Relaxed structures: ZnIn2

In ZnIn2, every In atom was replaced by Al, Ga, Cd or Pb. Each began in the structure of ZnIn2, and the atoms and the lattice relaxed within its symmetry.

ZnAl2 (I4/mcm), relaxed in PBE (GPAW):
{"group": "I4/mcm", "cell": {"a": 6.295, "c": 5.035}, "sites": [["Al", "8h", 0.151, 0.349, 0], ["Zn", "4a", 0, 0, 0.25]]}

ZnGa2 (I4/mcm), relaxed in PBE (GPAW):
{"group": "I4/mcm", "cell": {"a": 6.447, "c": 5.186}, "sites": [["Ga", "8h", 0.1493, 0.3507, 0], ["Zn", "4a", 0, 0, 0.25]]}

ZnPb2 (I4/mcm), held on the lattice of ZnIn2, relaxed in PBE (GPAW):
{"group": "I4/mcm", "cell": {"a": 7.03, "c": 5.576}, "sites": [["Pb", "8h", 0.1605, 0.3395, 0], ["Zn", "4a", 0, 0, 0.25]]}
